Relaxed structures: HfZrC

In HfZrC, every Hf atom was replaced by Ti or Ta. Each began in the structure of HfZrC, and the atoms and the lattice relaxed within its symmetry.

HfZrC (P3m1), relaxed in GAM (VASP):
{"group": "P3m1", "cell": {"a": 3.292, "c": 5.348}, "sites": [["C", "1a", 0, 0, 0.2291], ["Hf", "1b", "1/3", "2/3", 0.998], ["Zr", "1c", "2/3", "1/3", 0.4709]]}

HfZrC (P3m1), relaxed in LDA (GPAW):
{"group": "P3m1", "cell": {"a": 3.242, "c": 5.292}, "sites": [["C", "1a", 0, 0, 0.2301], ["Hf", "1b", "1/3", "2/3", 0.9976], ["Zr", "1c", "2/3", "1/3", 0.4702]]}

TiZrC (P3m1), relaxed in r2SCAN (our DFT code):
{"group": "P3m1", "cell": {"a": 3.205, "c": 5.196}, "sites": [["C", "1a", 0, 0, 0.2148], ["Ti", "1b", "1/3", "2/3", 0.009], ["Zr", "1c", "2/3", "1/3", 0.4742]]}

TiZrC (P3m1), relaxed in PBEsol (our DFT code):
{"group": "P3m1", "cell": {"a": 3.171, "c": 5.15}, "sites": [["C", "1a", 0, 0, 0.215], ["Ti", "1b", "1/3", "2/3", 0.0078], ["Zr", "1c", "2/3", "1/3", 0.4751]]}

TiZrC (P3m1), relaxed in GAM (VASP):
{"group": "P3m1", "cell": {"a": 3.191, "c": 5.164}, "sites": [["C", "1a", 0, 0, 0.212], ["Ti", "1b", "1/3", "2/3", 0.0074], ["Zr", "1c", "2/3", "1/3", 0.4785]]}

TiZrC (P3m1), relaxed in LDA (GPAW):
{"group": "P3m1", "cell": {"a": 3.142, "c": 5.096}, "sites": [["C", "1a", 0, 0, 0.2154], ["Ti", "1b", "1/3", "2/3", 0.0061], ["Zr", "1c", "2/3", "1/3", 0.4764]]}

TiZrC (P3m1), relaxed in HSE06 (our DFT code):
{"group": "P3m1", "cell": {"a": 3.188, "c": 5.185}, "sites": [["C", "1a", 0, 0, 0.2143], ["Ti", "1b", "1/3", "2/3", 0.0103], ["Zr", "1c", "2/3", "1/3", 0.4732]]}

TaZrC (P3m1), relaxed in LDA (GPAW):
{"group": "P3m1", "cell": {"a": 3.146, "c": 5.105}, "sites": [["C", "1a", 0, 0, 0.2208], ["Ta", "1b", "1/3", "2/3", 0.9909], ["Zr", "1c", "2/3", "1/3", 0.4862]]}

TaZrC (P3m1), relaxed in HSE06 (our DFT code):
{"group": "P3m1", "cell": {"a": 3.193, "c": 5.173}, "sites": [["C", "1a", 0, 0, 0.2206], ["Ta", "1b", "1/3", "2/3", 0.9919], ["Zr", "1c", "2/3", "1/3", 0.4853]]}

TaZrC (P3m1), held on the lattice of HfZrC, relaxed in r2SCAN (our DFT code):
{"group": "P3m1", "cell": {"a": 3.304, "c": 5.381}, "sites": [["C", "1a", 0, 0, 0.2168], ["Ta", "1b", "1/3", "2/3", 0.0023], ["Zr", "1c", "2/3", "1/3", 0.4788]]}

TaZrC (P3m1), held on the lattice of HfZrC, relaxed in PBEsol (our DFT code):
{"group": "P3m1", "cell": {"a": 3.27, "c": 5.336}, "sites": [["C", "1a", 0, 0, 0.2188], ["Ta", "1b", "1/3", "2/3", 0.0015], ["Zr", "1c", "2/3", "1/3", 0.4777]]}

TaZrC (P3m1), held on the lattice of HfZrC, relaxed in LDA (GPAW):
{"group": "P3m1", "cell": {"a": 3.242, "c": 5.292}, "sites": [["C", "1a", 0, 0, 0.2192], ["Ta", "1b", "1/3", "2/3", 0.0013], ["Zr", "1c", "2/3", "1/3", 0.4774]]}

TaZrC (P3m1), held on the lattice of HfZrC, relaxed in HSE06 (our DFT code):
{"group": "P3m1", "cell": {"a": 3.298, "c": 5.387}, "sites": [["C", "1a", 0, 0, 0.2188], ["Ta", "1b", "1/3", "2/3", 0.0051], ["Zr", "1c", "2/3", "1/3", 0.474]]}
